Tetragonal YCuAu2 from first principles

This crystal was built from YPtAu2 (I4/mmm) by replacing Pt by Cu.

Method
We optimised the atoms and lattice with plane-wave r2SCAN, keeping the symmetry. For comparison we relaxed it with the hybrid HSE06.

Computing times, on virtual CPUs of a shared AMD EPYC server
Method | k-points | One run
r2SCAN | 12×12×12 | 72 s on 1 CPU
r2SCAN+SOC | 12×12×12 | 84 s on 2 CPUs
HSE06 | 10×10×10 | 46 s on 8 CPUs
One run is the wall time to compute the 4-atom cell from scratch, at fixed geometry with those k-points, plus any analysis of its bands, orbitals and charges, which differs between methods.

The cell's proportions changed by 53% as it relaxed. To within 0.02 Å, the relaxed crystal has the higher symmetry Fm-3m. A machine-learned potential finds that this structure, once disturbed, distorts and gains at least 43 meV per atom. In a test of crystals so near a higher symmetry, about one in twenty had stopped over 1 meV per atom short of its minimum. The plasma energy is the unscreened one, from the bands' slopes on the Fermi surface, which was sampled on a fine grid of its own, and not on the k-mesh. It is not the plasmon's energy, which is shifted by transitions between bands. Among metals that have been measured, Drude fits to optical data mostly come within 10% of such values for simple and noble metals. They are up to about 40% lower for transition metals and their compounds, and lower still for strongly correlated ones. The mean over directions is a root mean square. Spin-orbit coupling can matter with Au: in tests on metals with 5d elements, it lowered the plasma energy by 5% typically and 17% at most. The product ρλ of resistivity and mean free path follows from the Fermi surface alone, which was sampled on a fine grid of its own, and not on the k-mesh. It assumes one mean free path λ for all electrons, and gives neither ρ nor λ by itself. The smaller it is, the less resistivity a thin film's or wire's surfaces add. As a guide to real films it is rough: among metals that have been measured, fits to resistivity against thickness match it for some, and are larger for most, at times tenfold. The mean over directions is a harmonic one. Spin-orbit coupling can matter with Au: in tests on W and Pt, it raised ρλ by 10 to 25%. HSE06 tends to make a metal's bands too wide and its moments too large, so a GGA is often nearer to measurement.

Properties
Property | Method and value
Formation energy (eV/atom) | r2SCAN gives −0.538, HSE06 gives −0.538
Volume per atom (Å³) | r2SCAN gives 18.99, HSE06 gives 19.27
Drude plasma energy (mean over directions), in eV | r2SCAN gives 6.55
Resistivity times mean free path, ρλ (mean over directions), in 10⁻¹⁶ Ω m² | r2SCAN gives 9.7

It has no band gap in r2SCAN. It has none in HSE06 either.

Stability
At 0 K, PBEsol in a DFT program finds almost no stiffness against one strain.

Structure
data_YCuAu2
_symmetry_space_group_name_H-M 'I4/mmm'
_symmetry_Int_Tables_number 139
_cell_length_a 4.755
_cell_length_b 4.755
_cell_length_c 6.721
_cell_angle_alpha 90
_cell_angle_beta 90
_cell_angle_gamma 90
loop_
_atom_site_label
_atom_site_fract_x
_atom_site_fract_y
_atom_site_fract_z
Y1 0 0 0
Cu1 0 0 0.5
Au1 0 0.5 0.25